Computed properties of TaNi4 (R-3m)

This crystal was built from NbAu4 (R-3m) by replacing Au by Ni, then replacing Nb by Ta.

Method
Structure relaxed by r2SCAN in a DFT program. Relaxed separately: the hybrid HSE06 and PBEsol.

Computing times, on virtual CPUs of a shared AMD EPYC server
Method | k-points | One run
r2SCAN | 15×15×15 | 2.3 min on 2 CPUs
PBEsol | 15×15×15 | 2.1 min on 1 CPU
r2SCAN+rVV10 | 15×15×15 | 1.9 min on 4 CPUs
HSE06 | 12×12×12 | 74 s on 16 CPUs
PBEsol+DMFT (w2dynamics) | 14×14×14 | not given
One run is the wall time to compute the 5-atom cell from scratch, at fixed geometry with those k-points, plus any analysis of its bands, orbitals and charges, which differs between methods. DMFT's k-points and times are for primitive cells, which can have fewer atoms, and one run covers its bands and all the iterations of its loop.

r2SCAN tends to overstate a metal's moments. HSE06 tends to make a metal's bands too wide and its moments too large, so a GGA is often nearer to measurement. The density of states is a broadened average over interpolated bands, and can be 20% or more from the value at the Fermi level itself. Bulk TaNi4 was computed with parallel spins. At its relaxed geometry under PBEsol, one antiparallel start ends within 15 meV per magnetic atom, so the true order is left open. That test may not hold for r2SCAN, which finds much larger moments.

Structure
The crystal is trigonal (R-3m). Its primitive cell in extended XYZ format, in Å:
5
Lattice="2.6316 0 0 -1.3158 -2.279 0 0 1.5193 -10.263" pbc="T T T"
Ta 0 0 0
Ni 1.316 -0.76 -4.178
Ni 0 0 -6.085
Ni 1.316 0.76 -8.036
Ni 0 -1.519 -2.227

Properties
Formation energy (eV/atom): r2SCAN gives 0.189, PBEsol gives 0.155
Spin moment per atom (μB): r2SCAN gives 0.48, HSE06 gives 0.62, PBEsol gives 0.30
Volume per atom (Å³): r2SCAN gives 12.31, PBEsol gives 12.11
Bulk modulus (GPa): r2SCAN gives 192, PBEsol gives 202
Density of states at E_F (states/eV per atom): r2SCAN gives 1.15, HSE06 gives 0.42, PBEsol gives 1.55
Shear modulus (GPa): r2SCAN gives 64, PBEsol gives 68

It has no band gap in r2SCAN, and the states at the Fermi level are mainly Ni d. It has none in HSE06 either. Dynamical mean-field theory (PBEsol+DMFT in w2dynamics; U = 8.5 eV and J = 0.93 eV on Ni d) describes the paramagnet at 600 K. Such results depend on U and J. The paramagnet is a Fermi liquid. It has a mass enhancement of 2.2 and no large unscreened d moment.

Stability
At 0 K, PBEsol finds no imaginary vibration at the zone centre. In r2SCAN it is unstable against its elements.